Monoclinic MgCd4ZnSe3S3 from first principles

This crystal was modelled from MgCd4ZnSe6 (Pm; itself made from CdSe by substitution) by replacing 50% of the Se by S in an ordered pattern.

LDA: plane-wave DFT (VASP), gave the structure
HSE06@PBE: hybrid DFT (GPAW), at the LDA geometry
MACE-MPA-0: machine-learned potential, relaxed for itself

Computing times, on virtual CPUs of a shared server
Method | k-points | One run
LDA (VASP) | 4×6×3 | not given
revTPSS (VASP) | 4×6×3 | not given
HSE06@PBE (GPAW) | 2×4×2 | 4.2 min on 4 CPUs
MACE-MPA-0 | n/a | under 1 s on 1 CPU
One run is the wall time to compute the 12-atom cell from scratch, at fixed geometry with those k-points, plus any analysis of its bands, orbitals and charges, which differs between methods.

The formation energy's elemental references include the S8 molecule.

The crystal is monoclinic, Pm (No. 6), with a = 7.097 Å, b = 4.082 Å, c = 10.065 Å, β = 90.0°. Its sites are Mg 1b (0.171, 1/2, 0.3296); Zn 1a (0.993, 0, 0.9991); Se 1a (0.315, 0, 0.9173), 1a (0.669, 0, 0.5879), 1a (0.005, 0, 0.2383); S 1b (0.851, 1/2, 0.9311), 1b (0.162, 1/2, 0.5707), 1b (0.494, 1/2, 0.2514); Cd 1a (0.320, 0, 0.6598), 1a (0.664, 0, 0.3301), 1b (0.509, 1/2, 0.0026), 1b (0.847, 1/2, 0.6820).

At 0 K, MACE-MPA-0 finds no imaginary vibration in a supercell of 24 atoms. Its LDA energy of mixing from MgCd4ZnSe6 and MgCd4ZnS6 in the Pm structure is +7 meV/atom.

Property | Method and value
Band gap (eV) | LDA gives 0.97, HSE06@PBE gives 2.08
Formation energy (eV/atom) | LDA gives −0.746, MACE-MPA-0 gives −0.763
Volume per atom (Å³) | LDA gives 24.30, MACE-MPA-0 gives 26.54
Bulk modulus (GPa) | MACE-MPA-0 gives 47
Harmonic-mean electron mass (m_e) | LDA gives 0.108

In LDA the gap is direct; the valence edge is mainly Se p and S p; the conduction edge is mainly Cd s and S s.